Computed properties of Te7Se2 (P1)

This crystal was built from Te (P3121) by replacing 22.2% of the Te by Se in an ordered pattern.

Method
We optimised the atoms and lattice with plane-wave PBE in VASP. We then ran the hybrid HSE06@PBE (GPAW) on the result.

Computing times, on virtual CPUs of a shared server
Method | k-points | One run
PBE (VASP) | 4×4×4 | not given
HSE06@PBE (GPAW) | 2×2×2 | 2.3 min on 2 CPUs
One run is the wall time to compute the 9-atom cell from scratch, at fixed geometry with those k-points, plus any analysis of its bands, orbitals and charges, which differs between methods.

Spin-orbit coupling is left out of the properties listed below, though the crystal holds Te. In PBE, the conduction edge lies off the points of symmetry and was only roughly located, which at times puts the electron mass 10% or more off. In PBE, the valence edge lies off the points of symmetry and was only roughly located, which at times puts the hole mass 10% or more off.

Properties
Property | PBE | HSE06@PBE
Band gap (eV) | 0.31 | 0.72
Formation energy (eV/atom) | −0.005 | n/a
Volume per atom (Å³) | 33.36 | n/a
Harmonic-mean electron mass (m_e) | 0.078 | n/a
Harmonic-mean hole mass (m_e) | 0.21 | n/a

In PBE the gap is nearly direct in this ordered cell; the valence edge is mainly Te p and Se p; the conduction edge is mainly Te p. The machine-learned potential SevenNet-l3i5+D3(BJ) has no result, as it relaxes the crystal to another structure.

Structure
The crystal is triclinic, P1 (No. 1), with a = 7.227 Å, b = 7.324 Å, c = 7.339 Å, α = 64.4°, β = 65.0°, γ = 63.4°. Its sites are Se (0.810, 0.806, 0.048), (0.480, 0.480, 0.709); Te (0.127, 0.131, 0.408), (0.680, 0.957, 0.701), (0.021, 0.289, 0.020), (0.354, 0.622, 0.365), (0.516, 0.236, 0.252), (0.840, 0.578, 0.575), (0.172, 0.900, 0.921).